Relaxed structures: LaB5C

In LaB5C, every La atom was replaced by Y, Ce or Gd. Each began in the structure of LaB5C, and the atoms and the lattice relaxed within its symmetry.

GdB5C (P4mm), held on the lattice of LaB5C, spin-polarized, relaxed in PBE (VASP):
{"group": "P4mm", "cell": {"a": 4.164, "c": 3.953}, "sites": [["B", "1b", 0.5, 0.5, 0.1783], ["B", "4f", 0.1976, 0.5, 0.4987], ["C", "1b", 0.5, 0.5, 0.784], ["Gd", "1a", 0, 0, 0.0431]]}
